Relaxed structures: K2Se

Hydrostatic pressure was applied to K2Se. The atoms and the lattice relaxed at each pressure.

K2Se (Fm-3m), at 1 GPa, relaxed in PBEsol (Quantum ESPRESSO):
{"group": "Fm-3m", "cell": {"a": 7.474}, "sites": [["K", "8c", 0.25, 0.25, 0.25], ["Se", "4a", 0, 0, 0]]}

K2Se (Fm-3m), at 1 GPa, relaxed in LDA (SIESTA):
{"group": "Fm-3m", "cell": {"a": 7.341}, "sites": [["K", "8c", 0.25, 0.25, 0.25], ["Se", "4a", 0, 0, 0]]}

K2Se (Fm-3m), at 2 GPa, relaxed in PBEsol (Quantum ESPRESSO):
{"group": "Fm-3m", "cell": {"a": 7.37}, "sites": [["K", "8c", 0.25, 0.25, 0.25], ["Se", "4a", 0, 0, 0]]}

K2Se (Fm-3m), at 2 GPa, relaxed in LDA (SIESTA):
{"group": "Fm-3m", "cell": {"a": 7.261}, "sites": [["K", "8c", 0.25, 0.25, 0.25], ["Se", "4a", 0, 0, 0]]}

K2Se (Fm-3m), at 3 GPa, relaxed in PBEsol (Quantum ESPRESSO):
{"group": "Fm-3m", "cell": {"a": 7.284}, "sites": [["K", "8c", 0.25, 0.25, 0.25], ["Se", "4a", 0, 0, 0]]}

K2Se (Fm-3m), at 3 GPa, relaxed in PBE (VASP):
{"group": "Fm-3m", "cell": {"a": 7.402}, "sites": [["K", "8c", 0.25, 0.25, 0.25], ["Se", "4a", 0, 0, 0]]}

K2Se (Fm-3m), at 3 GPa, relaxed in LDA (SIESTA):
{"group": "Fm-3m", "cell": {"a": 7.188}, "sites": [["K", "8c", 0.25, 0.25, 0.25], ["Se", "4a", 0, 0, 0]]}
